Computed properties of YSc3Ag4 (P4/mmm)

YSc3Ag4 was built from YSc3Pd4 (P4/mmm) by replacing Pd by Ag.

Structure relaxed by r2SCAN in our DFT code. Also run on that structure: the hybrid HSE06 (our DFT code). Relaxed separately: PBEsol (our DFT code) and the machine-learned potential SevenNet-0.

Computing times, on virtual CPUs of a shared AMD EPYC server
Method | k-points | One run
r2SCAN (our DFT code) | 8×8×5 | 49 s on 1 CPU
PBEsol (our DFT code) | 8×8×5 | 30 s on 1 CPU
MS-B86bl (VASP) | 8×8×5 | not given
r2SCAN+rVV10 (VASP) | 8×8×5 | not given
HSE06 (our DFT code) | 7×7×4 | 37 s on 6 CPUs
SevenNet-0 | n/a | under 1 s on 1 CPU
One run is the wall time to compute the 8-atom cell from scratch, at fixed geometry with those k-points, plus any analysis of its bands, orbitals and charges, which differs between methods.

HSE06 tends to make a metal's bands too wide and its moments too large, so a GGA is often nearer to measurement. The density of states is a broadened average over interpolated bands, and can be 20% or more from the value at the Fermi level itself.

The crystal is tetragonal (P4/mmm). Its primitive cell in extended XYZ format, in Å:
8
Lattice="4.8963 0 0 0 4.8963 0 0 0 6.9806" pbc="T T T"
Sc 0 0 3.49
Sc 2.448 2.448 0
Sc 2.448 2.448 3.49
Y 0 0 0
Ag 0 2.448 1.859
Ag 0 2.448 5.122
Ag 2.448 0 1.859
Ag 2.448 0 5.122

Property | Method and value
Formation energy (eV/atom) | r2SCAN gives −0.287, PBEsol gives −0.304, SevenNet-0 gives −0.320
Volume per atom (Å³) | r2SCAN gives 20.92, PBEsol gives 20.28, SevenNet-0 gives 21.40
Bulk modulus (GPa) | PBEsol gives 87, SevenNet-0 gives 69
Density of states at E_F (states/eV per atom) | r2SCAN gives 0.68, HSE06 gives 0.55, PBEsol gives 0.78
Shear modulus (GPa) | PBEsol gives 30, SevenNet-0 gives 13
Debye temperature from elasticity (K) | PBEsol gives 259, SevenNet-0 gives 174
Highest phonon at Γ (cm⁻¹) | PBEsol gives 212, SevenNet-0 gives 196

It has no band gap in r2SCAN. It has none in HSE06 either.

At 0 K, SevenNet-0 finds a vibration that is very soft or unstable.